Relaxed structures: CoAl2Si2

Films of CoAl2Si2 with (010) faces were cut to different thicknesses. Each has the bulk's composition, and bare surfaces. Indices refer to the conventional cell of the ordered crystal (C2/m). The in-plane lattice was held at the bulk's, and all atoms relaxed.

CoAl2Si2 (C2/m), relaxed in PBEsol:
{"group": "C2/m", "cell": {"a": 8.452, "b": 3.66, "c": 9.069, "beta": 96.19}, "sites": [["Al", "4i", 0.0877, 0.5, 0.1565], ["Al", "4i", 0.0954, 0, 0.6917], ["Co", "4i", 0.1927, 0, 0.3152], ["Si", "4i", 0.1379, 0.5, 0.4639], ["Si", "4i", 0.2059, 0.5, 0.9072]]}

The (010) surface of CoAl2Si2 (C2/m), 3.7 Å film, relaxed in r2SCAN:
20
Lattice="9.0687 0.0105 0 -0.9116 8.3789 0 0 0 14.8275" pbc="T T F"
Si 4.023 1.084 5.921
Si 4.135 7.306 5.921
Al 1.604 0.589 6.572
Al 3.04 3.429 6.634
Al 5.117 4.961 6.634
Al 6.553 7.8 6.572
Si 7.856 1.82 6.768
Co 5.412 2.633 6.783
Co 2.745 5.757 6.783
Si 0.301 6.569 6.768
Co 3.2 1.567 8.044
Co 4.957 6.822 8.044
Si 0.757 2.38 8.06
Si 7.4 6.01 8.06
Al 5.573 0.771 8.194
Al 2.584 7.618 8.194
Al 7.009 3.611 8.256
Al 1.148 4.778 8.256
Si 4.59 3.116 8.906
Si 3.567 5.273 8.906

The (010) surface of CoAl2Si2 (C2/m), 3.7 Å film, relaxed in PBEsol:
20
Lattice="9.0696 0.0053 0 -0.9165 8.402 0 0 0 14.8275" pbc="T T F"
Si 4.051 1.097 5.931
Si 4.102 7.31 5.931
Al 1.608 0.559 6.508
Al 6.545 7.848 6.508
Al 3.029 3.445 6.618
Al 5.124 4.962 6.618
Si 7.833 1.858 6.78
Co 5.454 2.633 6.799
Co 2.699 5.774 6.799
Si 0.32 6.549 6.78
Co 3.157 1.573 8.029
Si 0.778 2.348 8.048
Si 7.375 6.059 8.048
Co 4.996 6.834 8.029
Al 5.583 0.761 8.21
Al 2.57 7.646 8.21
Al 7.003 3.647 8.319
Al 1.15 4.76 8.319
Si 4.56 3.109 8.897
Si 3.593 5.298 8.897

The (010) surface of CoAl2Si2 (C2/m), 5.5 Å film, relaxed in r2SCAN:
30
Lattice="9.0687 0.0105 0 -0.9116 8.3789 0 0 0 16.6549" pbc="T T F"
Si 8.06 1.788 6.31
Si 0.098 6.602 6.31
Al 1.311 0.785 6.414
Al 6.846 7.605 6.414
Si 4.207 1.203 6.601
Co 5.958 2.622 6.619
Al 2.625 3.443 6.594
Al 5.532 4.947 6.594
Co 2.199 5.768 6.619
Si 3.951 7.186 6.601
Al 6.414 0.843 8.327
Co 2.651 1.6 8.327
Si 0.478 2.282 8.327
Si 4.588 2.995 8.327
Al 7.353 3.543 8.327
Al 0.804 4.846 8.327
Si 3.569 5.394 8.327
Si 7.679 6.107 8.327
Co 5.507 6.79 8.327
Al 1.743 7.547 8.327
Co 5.958 2.622 10.036
Co 2.199 5.768 10.036
Si 4.207 1.203 10.054
Al 2.625 3.443 10.061
Al 5.532 4.947 10.061
Si 3.951 7.186 10.054
Al 1.311 0.785 10.241
Al 6.846 7.605 10.241
Si 8.06 1.788 10.345
Si 0.098 6.602 10.345

The (010) surface of CoAl2Si2 (C2/m), 5.5 Å film, relaxed in PBEsol:
30
Lattice="9.0696 0.0053 0 -0.9165 8.402 0 0 0 16.6549" pbc="T T F"
Si 8.076 1.799 6.302
Si 0.077 6.609 6.302
Al 1.329 0.773 6.387
Al 6.824 7.635 6.387
Si 4.215 1.209 6.619
Co 5.98 2.614 6.647
Al 2.542 3.452 6.596
Al 5.611 4.955 6.596
Co 2.173 5.794 6.647
Si 3.938 7.198 6.619
Al 6.419 0.837 8.327
Co 2.65 1.606 8.327
Si 0.471 2.25 8.327
Si 4.57 3.029 8.327
Al 7.378 3.56 8.327
Al 0.775 4.847 8.327
Si 3.583 5.379 8.327
Si 7.682 6.157 8.327
Co 5.503 6.802 8.327
Al 1.735 7.57 8.327
Si 4.215 1.209 10.036
Co 5.98 2.614 10.008
Co 2.173 5.794 10.008
Si 3.938 7.198 10.036
Al 2.542 3.452 10.059
Al 5.611 4.955 10.059
Al 1.329 0.773 10.268
Al 6.824 7.635 10.268
Si 8.076 1.799 10.352
Si 0.077 6.609 10.352

The (010) surface of CoAl2Si2 (C2/m), 7.3 Å film, relaxed in r2SCAN:
40
Lattice="9.0687 0.0105 0 -0.9116 8.3789 0 0 0 18.4824" pbc="T T F"
Si 7.989 1.778 6.318
Si 0.168 6.612 6.318
Al 1.293 0.796 6.423
Al 6.864 7.593 6.423
Al 2.87 3.42 6.49
Al 5.287 4.969 6.49
Si 4.152 1.172 6.588
Co 5.824 2.658 6.613
Co 2.333 5.731 6.613
Si 4.006 7.217 6.588
Al 6.321 0.839 8.236
Al 7.274 3.555 8.223
Al 0.883 4.835 8.223
Al 1.836 7.55 8.236
Co 2.613 1.597 8.342
Si 0.484 2.332 8.279
Si 7.674 6.058 8.279
Co 5.544 6.793 8.342
Si 4.546 3.021 8.434
Si 3.611 5.368 8.434
Si 4.067 1.179 10.048
Si 4.091 7.211 10.048
Co 6 2.603 10.14
Co 2.157 5.786 10.14
Si 8.129 1.868 10.203
Al 2.292 3.361 10.246
Al 5.865 5.029 10.246
Si 0.028 6.521 10.203
Al 1.339 0.645 10.259
Al 6.818 7.744 10.259
Co 2.789 1.542 11.869
Si 4.461 3.028 11.894
Si 3.696 5.362 11.894
Co 5.368 6.848 11.869
Al 5.743 0.78 11.992
Al 2.414 7.61 11.992
Al 7.32 3.404 12.059
Al 0.837 4.986 12.059
Si 0.624 2.422 12.165
Si 7.533 5.967 12.165

The (010) surface of CoAl2Si2 (C2/m), 7.3 Å film, relaxed in PBEsol:
40
Lattice="9.0696 0.0053 0 -0.9165 8.402 0 0 0 18.4824" pbc="T T F"
Si 7.997 1.792 6.321
Si 0.156 6.615 6.321
Al 1.298 0.782 6.403
Al 6.855 7.626 6.403
Al 2.795 3.437 6.51
Al 5.358 4.97 6.51
Si 4.163 1.184 6.595
Co 5.855 2.649 6.643
Co 2.298 5.758 6.643
Si 3.99 7.223 6.595
Al 7.29 3.574 8.248
Al 0.863 4.833 8.248
Al 6.319 0.838 8.253
Co 2.615 1.6 8.335
Si 0.479 2.319 8.271
Si 7.674 6.088 8.271
Co 5.538 6.807 8.335
Al 1.834 7.569 8.253
Si 4.541 3.036 8.437
Si 3.612 5.371 8.437
Si 4.071 1.17 10.045
Si 4.083 7.237 10.045
Co 5.997 2.606 10.147
Co 2.156 5.801 10.147
Al 1.322 0.632 10.235
Si 8.132 1.887 10.211
Al 2.292 3.368 10.229
Al 5.861 5.039 10.229
Si 0.021 6.52 10.211
Al 6.831 7.775 10.235
Co 2.756 1.557 11.839
Co 5.397 6.85 11.839
Si 4.448 3.022 11.888
Si 3.705 5.385 11.888
Al 5.817 0.769 11.972
Al 2.336 7.638 11.972
Al 7.313 3.425 12.079
Al 0.84 4.983 12.079
Si 0.615 2.414 12.161
Si 7.539 5.993 12.161
